Relaxed structures: MgNi2AsO6

In MgNi2AsO6, one As atom in 4 was replaced by Si or Te. All runs used one cell of 40 atoms, in which the atoms and the lattice relaxed.

MgNi2AsO6 (R3), spin-polarized, relaxed in r2SCAN+rVV10:
{"group": "R3", "cell": {"a": 4.917, "c": 13.48}, "sites": [["As", "3a", 0, 0, 0.4858], ["Mg", "3a", 0, 0, 0.9976], ["Ni", "3a", 0, 0, 0.2882], ["Ni", "3a", 0, 0, 0.7968], ["O", "9b", 0.0096, 0.7137, 0.3967], ["O", "9b", 0.0294, 0.3348, 0.5535]]}

MgNi2AsO6 (R3), spin-polarized, relaxed in HSE06:
{"group": "R3", "cell": {"a": 4.929, "c": 13.571}, "sites": [["As", "3a", 0, 0, 0.5167], ["Mg", "3a", 0, 0, 0.0033], ["Ni", "3a", 0, 0, 0.2043], ["Ni", "3a", 0, 0, 0.7143], ["O", "9b", 0.0322, 0.3345, 0.116], ["O", "9b", 0.0488, 0.6766, 0.2712]]}

Si substituting for As in MgNi2AsO6 (R3), 1 in 4, spin-polarized, relaxed in r2SCAN:
{"group": "R3", "cell": {"a": 9.781, "c": 13.525}, "sites": [["As", "9b", 0.1664, 0.833, 0.8198], ["Mg", "3a", 0, 0, 0.9994], ["Mg", "9b", 0.0007, 0.499, 0.9991], ["Ni", "3a", 0, 0, 0.291], ["Ni", "3a", 0, 0, 0.798], ["Ni", "9b", 0.0026, 0.5033, 0.2879], ["Ni", "9b", 0.1684, 0.3388, 0.1333], ["O", "9b", 0.0039, 0.8199, 0.2204], ["O", "9b", 0.0133, 0.847, 0.8877], ["O", "9b", 0.0143, 0.3463, 0.8889], ["O", "9b", 0.024, 0.6851, 0.731], ["O", "9b", 0.0245, 0.1855, 0.7306], ["O", "9b", 0.1463, 0.0043, 0.4005], ["O", "9b", 0.1575, 0.478, 0.7335], ["O", "9b", 0.1657, 0.1469, 0.5515], ["Si", "3a", 0, 0, 0.4844]]}

Si substituting for As in MgNi2AsO6 (R3), 1 in 4, spin-polarized, relaxed in PBEsol:
{"group": "R3", "cell": {"a": 9.783, "c": 13.459}, "sites": [["As", "9b", 0.0009, 0.5007, 0.5119], ["Mg", "3a", 0, 0, 0], ["Mg", "9b", 0.0001, 0.4994, 0.0006], ["Ni", "3a", 0, 0, 0.2013], ["Ni", "3a", 0, 0, 0.705], ["Ni", "9b", 0.005, 0.5015, 0.2002], ["Ni", "9b", 0.1661, 0.83, 0.0437], ["O", "9b", 0.0033, 0.1446, 0.5994], ["O", "9b", 0.0074, 0.6498, 0.6016], ["O", "9b", 0.0124, 0.3433, 0.4441], ["O", "9b", 0.0141, 0.1906, 0.9342], ["O", "9b", 0.0165, 0.8507, 0.4463], ["O", "9b", 0.1565, 0.6704, 0.444], ["O", "9b", 0.1646, 0.1538, 0.1108], ["O", "9b", 0.1739, 0.4821, 0.9354], ["Si", "3a", 0, 0, 0.5129]]}

Si substituting for As in MgNi2AsO6 (R3), 1 in 4, spin-polarized, relaxed in HSE06 (doubtful: the cells may differ in a second way, such as a distortion that only some of them made, so their differences needn't come from the stated change):
{"group": "R3", "cell": {"a": 9.755, "c": 13.62}, "sites": [["As", "9b", 0.0002, 0.4993, 0.5142], ["Mg", "3a", 0, 0, 0.9926], ["Mg", "9b", 0.1669, 0.3343, 0.3335], ["Ni", "3a", 0, 0, 0.1949], ["Ni", "3a", 0, 0, 0.7106], ["Ni", "9b", 0.0087, 0.5042, 0.1995], ["Ni", "9b", 0.1681, 0.8311, 0.0477], ["O", "9b", 0.0003, 0.6404, 0.6021], ["O", "9b", 0.0044, 0.1477, 0.5979], ["O", "9b", 0.0068, 0.3197, 0.7748], ["O", "9b", 0.0121, 0.1929, 0.9317], ["O", "9b", 0.0201, 0.8546, 0.4495], ["O", "9b", 0.1485, 0.6703, 0.4478], ["O", "9b", 0.1592, 0.1461, 0.1133], ["O", "9b", 0.1731, 0.0158, 0.2619], ["Si", "3a", 0, 0, 0.5167]]}

Te substituting for As in MgNi2AsO6 (R3), 1 in 4, spin-polarized, relaxed in r2SCAN:
{"group": "R3", "cell": {"a": 9.952, "c": 13.601}, "sites": [["As", "9b", 0.0007, 0.5002, 0.4883], ["Mg", "3a", 0, 0, 0.9995], ["Mg", "9b", 0.1661, 0.8314, 0.3331], ["Ni", "3a", 0, 0, 0.2837], ["Ni", "3a", 0, 0, 0.7989], ["Ni", "9b", 0.0072, 0.5038, 0.7979], ["Ni", "9b", 0.1679, 0.3375, 0.6254], ["O", "9b", 0.0009, 0.3191, 0.2212], ["O", "9b", 0.015, 0.8495, 0.8884], ["O", "9b", 0.0243, 0.1866, 0.7325], ["O", "9b", 0.0244, 0.686, 0.7328], ["O", "9b", 0.1515, 0.0035, 0.397], ["O", "9b", 0.1525, 0.67, 0.8898], ["O", "9b", 0.1663, 0.4768, 0.7325], ["O", "9b", 0.1726, 0.1592, 0.559], ["Te", "3a", 0, 0, 0.4879]]}

Te substituting for As in MgNi2AsO6 (R3), 1 in 4, spin-polarized, relaxed in PBEsol:
{"group": "R3", "cell": {"a": 9.946, "c": 13.567}, "sites": [["As", "9b", 0.0012, 0.5003, 0.489], ["Mg", "3a", 0, 0, 0.999], ["Mg", "9b", 0.1662, 0.8319, 0.3329], ["Ni", "3a", 0, 0, 0.2843], ["Ni", "3a", 0, 0, 0.7983], ["Ni", "9b", 0.0072, 0.5041, 0.7975], ["Ni", "9b", 0.1677, 0.3374, 0.6263], ["O", "9b", 0.0021, 0.3214, 0.2221], ["O", "9b", 0.0121, 0.8484, 0.8891], ["O", "9b", 0.0244, 0.186, 0.7319], ["O", "9b", 0.025, 0.6859, 0.7323], ["O", "9b", 0.1532, 0.6671, 0.8897], ["O", "9b", 0.1537, 0.0067, 0.3959], ["O", "9b", 0.1648, 0.4765, 0.7323], ["O", "9b", 0.1698, 0.6786, 0.2255], ["Te", "3a", 0, 0, 0.4885]]}

Te substituting for As in MgNi2AsO6 (R3), 1 in 4, spin-polarized, relaxed in r2SCAN+rVV10:
{"group": "R3", "cell": {"a": 9.929, "c": 13.552}, "sites": [["As", "9b", 0.1669, 0.3341, 0.8449], ["Mg", "3a", 0, 0, 0.0006], ["Mg", "9b", 0.0013, 0.5019, 0.0004], ["Ni", "3a", 0, 0, 0.2012], ["Ni", "3a", 0, 0, 0.7163], ["Ni", "9b", 0.0042, 0.5012, 0.708], ["Ni", "9b", 0.1699, 0.8295, 0.5356], ["O", "9b", 0.0032, 0.819, 0.7766], ["O", "9b", 0.0036, 0.1518, 0.6032], ["O", "9b", 0.0047, 0.6473, 0.6006], ["O", "9b", 0.0133, 0.8405, 0.4408], ["O", "9b", 0.015, 0.3474, 0.4452], ["O", "9b", 0.0227, 0.1897, 0.9342], ["O", "9b", 0.1652, 0.1504, 0.1114], ["O", "9b", 0.171, 0.4804, 0.9343], ["Te", "3a", 0, 0, 0.512]]}
